Relaxed structures: BaCuBi

In BaCuBi, one Cu atom in 8 was replaced by Ag or Cd. All runs used one cell of 24 atoms, in which the atoms and the lattice relaxed.

BaCuBi (P-6m2), relaxed in LDA (our DFT code):
{"group": "P-6m2", "cell": {"a": 4.569, "c": 4.751}, "sites": [["Ba", "1a", 0, 0, 0], ["Bi", "1f", "2/3", "1/3", 0.5], ["Cu", "1d", "1/3", "2/3", 0.5]]}

BaCuBi (P-6m2), relaxed in HSE06 (our DFT code):
{"group": "P-6m2", "cell": {"a": 4.71, "c": 4.87}, "sites": [["Ba", "1a", 0, 0, 0], ["Bi", "1f", "2/3", "1/3", 0.5], ["Cu", "1d", "1/3", "2/3", 0.5]]}

Ag substituting for Cu in BaCuBi (P-6m2), 1 in 8, relaxed in r2SCAN (our DFT code):
{"group": "P-6m2", "cell": {"a": 9.427, "c": 9.768}, "sites": [["Ag", "1a", 0, 0, 0], ["Ba", "2h", "1/3", "2/3", 0.255], ["Ba", "6n", 0.334, 0.167, 0.2492], ["Bi", "1e", "2/3", "1/3", 0], ["Bi", "1f", "2/3", "1/3", 0.5], ["Bi", "3j", 0.1731, 0.3463, 0], ["Bi", "3k", 0.1659, 0.3318, 0.5], ["Cu", "1b", 0, 0, 0.5], ["Cu", "3j", 0.501, 0.002, 0], ["Cu", "3k", 0.5001, 0.0002, 0.5]]}

Ag substituting for Cu in BaCuBi (P-6m2), 1 in 8, relaxed in PBEsol (VASP):
{"group": "P-6m2", "cell": {"a": 9.319, "c": 9.596}, "sites": [["Ag", "1a", 0, 0, 0], ["Ba", "2h", "1/3", "2/3", 0.2553], ["Ba", "6n", 0.3339, 0.167, 0.2493], ["Bi", "1e", "2/3", "1/3", 0], ["Bi", "1f", "2/3", "1/3", 0.5], ["Bi", "3j", 0.173, 0.346, 0], ["Bi", "3k", 0.1659, 0.3318, 0.5], ["Cu", "1b", 0, 0, 0.5], ["Cu", "3j", 0.5012, 0.0023, 0], ["Cu", "3k", 0.5001, 0.0001, 0.5]]}

Ag substituting for Cu in BaCuBi (P-6m2), 1 in 8, relaxed in LDA (our DFT code):
{"group": "P-6m2", "cell": {"a": 9.201, "c": 9.488}, "sites": [["Ag", "1a", 0, 0, 0], ["Ba", "2h", "1/3", "2/3", 0.2558], ["Ba", "6n", 0.3338, 0.1669, 0.2491], ["Bi", "1e", "2/3", "1/3", 0], ["Bi", "1f", "2/3", "1/3", 0.5], ["Bi", "3j", 0.1732, 0.3464, 0], ["Bi", "3k", 0.1659, 0.3318, 0.5], ["Cu", "1b", 0, 0, 0.5], ["Cu", "3j", 0.5013, 0.0026, 0], ["Cu", "3k", 0.5001, 0.0003, 0.5]]}

Ag substituting for Cu in BaCuBi (P-6m2), 1 in 8, relaxed in r2SCAN+SOC (our DFT code):
{"group": "P-6m2", "cell": {"a": 9.431, "c": 9.742}, "sites": [["Ag", "1a", 0, 0, 0], ["Ba", "2h", "1/3", "2/3", 0.2552], ["Ba", "6n", 0.334, 0.167, 0.2492], ["Bi", "1e", "2/3", "1/3", 0], ["Bi", "1f", "2/3", "1/3", 0.5], ["Bi", "3j", 0.1732, 0.3464, 0], ["Bi", "3k", 0.1659, 0.3318, 0.5], ["Cu", "1b", 0, 0, 0.5], ["Cu", "3j", 0.501, 0.002, 0], ["Cu", "3k", 0.5001, 0.0002, 0.5]]}

Ag substituting for Cu in BaCuBi (P-6m2), 1 in 8, relaxed in HSE06 (our DFT code):
{"group": "P-6m2", "cell": {"a": 9.479, "c": 9.734}, "sites": [["Ag", "1a", 0, 0, 0], ["Ba", "2h", "1/3", "2/3", 0.2542], ["Ba", "6n", 0.3339, 0.167, 0.2494], ["Bi", "1e", "2/3", "1/3", 0], ["Bi", "1f", "2/3", "1/3", 0.5], ["Bi", "3j", 0.1725, 0.3451, 0], ["Bi", "3k", 0.166, 0.3321, 0.5], ["Cu", "1b", 0, 0, 0.5], ["Cu", "3j", 0.501, 0.0019, 0], ["Cu", "3k", 0.5001, 0.0001, 0.5]]}

Cd substituting for Cu in BaCuBi (P-6m2), 1 in 8, relaxed in r2SCAN (our DFT code):
{"group": "P-6m2", "cell": {"a": 9.436, "c": 9.85}, "sites": [["Ba", "2h", "1/3", "2/3", 0.2602], ["Ba", "6n", 0.3359, 0.168, 0.2538], ["Bi", "1e", "2/3", "1/3", 0], ["Bi", "1f", "2/3", "1/3", 0.5], ["Bi", "3j", 0.176, 0.3519, 0], ["Bi", "3k", 0.1657, 0.3314, 0.5], ["Cd", "1a", 0, 0, 0], ["Cu", "1b", 0, 0, 0.5], ["Cu", "3j", 0.5027, 0.0054, 0], ["Cu", "3k", 0.0007, 0.5004, 0.5]]}

Cd substituting for Cu in BaCuBi (P-6m2), 1 in 8, relaxed in PBEsol (VASP):
{"group": "P-6m2", "cell": {"a": 9.336, "c": 9.658}, "sites": [["Ba", "2h", "1/3", "2/3", 0.2604], ["Ba", "6n", 0.3362, 0.1681, 0.2535], ["Bi", "1e", "2/3", "1/3", 0], ["Bi", "1f", "2/3", "1/3", 0.5], ["Bi", "3j", 0.1762, 0.3525, 0], ["Bi", "3k", 0.1656, 0.3312, 0.5], ["Cd", "1a", 0, 0, 0], ["Cu", "1b", 0, 0, 0.5], ["Cu", "3j", 0.5028, 0.0057, 0], ["Cu", "3k", 0.0007, 0.5003, 0.5]]}

Cd substituting for Cu in BaCuBi (P-6m2), 1 in 8, relaxed in LDA (our DFT code):
{"group": "P-6m2", "cell": {"a": 9.216, "c": 9.546}, "sites": [["Ba", "2h", "1/3", "2/3", 0.2605], ["Ba", "6n", 0.3361, 0.168, 0.2533], ["Bi", "1e", "2/3", "1/3", 0], ["Bi", "1f", "2/3", "1/3", 0.5], ["Bi", "3j", 0.1763, 0.3526, 0], ["Bi", "3k", 0.1655, 0.3311, 0.5], ["Cd", "1a", 0, 0, 0], ["Cu", "1b", 0, 0, 0.5], ["Cu", "3j", 0.5028, 0.0056, 0], ["Cu", "3k", 0.0005, 0.5003, 0.5]]}

Cd substituting for Cu in BaCuBi (P-6m2), 1 in 8, relaxed in r2SCAN+SOC (our DFT code):
{"group": "P-6m2", "cell": {"a": 9.437, "c": 9.832}, "sites": [["Ba", "2h", "1/3", "2/3", 0.2602], ["Ba", "6n", 0.3357, 0.1678, 0.2536], ["Bi", "1e", "2/3", "1/3", 0], ["Bi", "1f", "2/3", "1/3", 0.5], ["Bi", "3j", 0.1761, 0.3523, 0], ["Bi", "3k", 0.1657, 0.3314, 0.5], ["Cd", "1a", 0, 0, 0], ["Cu", "1b", 0, 0, 0.5], ["Cu", "3j", 0.5027, 0.0053, 0], ["Cu", "3k", 0.0006, 0.5003, 0.5]]}

Cd substituting for Cu in BaCuBi (P-6m2), 1 in 8, relaxed in HSE06 (our DFT code):
{"group": "P-6m2", "cell": {"a": 9.485, "c": 9.823}, "sites": [["Ba", "2h", "1/3", "2/3", 0.2597], ["Ba", "6n", 0.3352, 0.1676, 0.254], ["Bi", "1e", "2/3", "1/3", 0], ["Bi", "1f", "2/3", "1/3", 0.5], ["Bi", "3j", 0.1753, 0.3505, 0], ["Bi", "3k", 0.1659, 0.3317, 0.5], ["Cd", "1a", 0, 0, 0], ["Cu", "1b", 0, 0, 0.5], ["Cu", "3j", 0.5027, 0.0055, 0], ["Cu", "3k", 0.0008, 0.5004, 0.5]]}
